Relaxed structures: PtSi

Films of PtSi with (010) faces were cut to different thicknesses. Each has the bulk's composition, and bare surfaces. The in-plane lattice was held at the bulk's, and all atoms relaxed.

The (010) surface of PtSi (Pnma), 3.6 Å film, relaxed in PBEsol (VASP):
8
Lattice="5.913 0 0 0 5.5848 0 0 0 14.8039" pbc="T T F"
Si 2.956 1.396 6.074
Si 0 4.189 6.074
Pt 1.478 0 7.402
Pt 4.435 0 7.402
Pt 1.478 2.792 7.402
Pt 4.435 2.792 7.402
Si 0 1.396 8.73
Si 2.957 4.189 8.73
